Relaxed structures: RbC

Films of RbC with (010) faces were cut to different thicknesses. Each has the bulk's composition, and bare surfaces. The in-plane lattice was held at the bulk's, and all atoms relaxed.

RbC (Pnma), relaxed in PBEsol:
{"group": "Pnma", "cell": {"a": 9.267, "b": 4.681, "c": 9.665}, "sites": [["C", "4c", 0.1674, 0.75, 0.6489], ["C", "4c", 0.2097, 0.25, 0.0916], ["Rb", "4c", 0.0123, 0.25, 0.8311], ["Rb", "4c", 0.1613, 0.25, 0.4279]]}

The (010) surface of RbC (Pnma), 4.7 Å film, relaxed in PBEsol:
16
Lattice="9.6649 0 0 0 9.2697 0 0 0 15.3399" pbc="T T F"
Rb 3.701 4.278 6.082
Rb 1.131 8.913 6.082
Rb 8.388 3.905 6.555
Rb 6.109 8.54 6.555
C 1.396 2.708 7.076
C 3.437 7.343 7.076
C 5.839 2.548 7.232
C 8.658 7.183 7.232
C 1.006 2.087 8.108
C 3.826 6.722 8.108
C 6.228 1.926 8.264
C 8.269 6.561 8.264
Rb 3.556 0.73 8.785
Rb 1.276 5.365 8.785
Rb 8.534 0.357 9.258
Rb 5.964 4.992 9.258

The (010) surface of RbC (Pnma), 7.0 Å film, relaxed in PBEsol:
24
Lattice="9.6649 0 0 0 9.2697 0 0 0 17.6799" pbc="T T F"
Rb 8.428 3.249 5.958
Rb 6.069 7.884 5.958
C 5.974 1.525 6.499
C 8.523 6.16 6.499
C 5.648 2.735 6.668
C 8.849 7.37 6.668
Rb 3.362 4.488 6.842
Rb 1.471 9.123 6.842
Rb 7.807 0.269 8.84
Rb 4.202 1.198 8.84
C 0.65 2.08 8.84
C 1.616 2.899 8.84
Rb 6.69 4.904 8.84
Rb 0.631 5.833 8.84
C 4.183 6.715 8.84
C 3.217 7.534 8.84
Rb 3.362 4.488 10.838
Rb 1.471 9.123 10.838
C 5.648 2.735 11.012
C 8.849 7.37 11.012
C 5.974 1.525 11.181
C 8.523 6.16 11.181
Rb 8.428 3.249 11.722
Rb 6.069 7.884 11.722

The (010) surface of RbC (Pnma), 9.4 Å film, relaxed in PBEsol:
32
Lattice="9.6649 0 0 0 9.2697 0 0 0 20.0198" pbc="T T F"
Rb 8.472 3.684 6.018
Rb 6.026 8.319 6.018
Rb 3.152 4.626 6.59
Rb 1.681 9.261 6.59
C 5.505 2.832 6.65
C 8.992 7.467 6.65
C 6.288 1.869 6.895
C 8.209 6.504 6.895
C 1.063 2.993 8.101
C 3.77 7.628 8.101
Rb 8.168 0.278 8.76
C 1.083 1.954 8.825
Rb 6.329 4.913 8.76
C 3.75 6.588 8.825
Rb 4.154 1.413 8.958
Rb 0.679 6.047 8.958
Rb 8.986 3.222 11.062
Rb 5.511 7.857 11.062
C 5.915 2.681 11.195
C 8.582 7.316 11.195
Rb 3.336 4.356 11.26
Rb 1.497 8.991 11.26
C 5.895 1.642 11.919
C 8.602 6.277 11.919
C 1.455 2.766 13.125
C 3.377 7.4 13.125
Rb 7.984 0.009 13.43
C 0.673 1.802 13.37
Rb 6.513 4.644 13.43
C 4.16 6.437 13.37
Rb 3.639 0.951 14.001
Rb 1.193 5.585 14.001

The (010) surface of RbC (Pnma), 11.7 Å film, relaxed in PBEsol:
40
Lattice="9.6649 0 0 0 9.2697 0 0 0 22.3598" pbc="T T F"
Rb 8.428 3.209 5.969
Rb 6.069 7.844 5.969
C 6.017 1.494 6.621
C 8.481 6.128 6.621
C 5.553 2.67 6.679
Rb 3.136 4.328 6.739
C 8.944 7.304 6.679
Rb 1.696 8.962 6.739
C 0.82 2.188 8.281
C 4.013 6.823 8.281
Rb 8.013 0.257 8.718
Rb 6.485 4.891 8.718
Rb 4.182 1.331 8.95
C 1.527 2.95 9.006
Rb 0.651 5.966 8.95
C 3.305 7.585 9.006
C 6.27 1.627 11.18
C 5.788 2.798 11.18
Rb 8.954 3.176 11.18
Rb 3.268 4.525 11.18
C 8.228 6.262 11.18
C 8.709 7.433 11.18
Rb 5.544 7.811 11.18
Rb 1.564 9.16 11.18
Rb 4.182 1.331 13.41
C 1.527 2.95 13.354
Rb 0.651 5.966 13.41
C 3.305 7.585 13.354
Rb 8.013 0.257 13.642
Rb 6.485 4.891 13.642
C 0.82 2.188 14.078
C 4.013 6.823 14.078
Rb 3.136 4.328 15.62
Rb 1.696 8.962 15.62
C 6.017 1.494 15.739
C 5.553 2.67 15.681
C 8.481 6.128 15.739
C 8.944 7.304 15.681
Rb 8.428 3.209 16.391
Rb 6.069 7.844 16.391
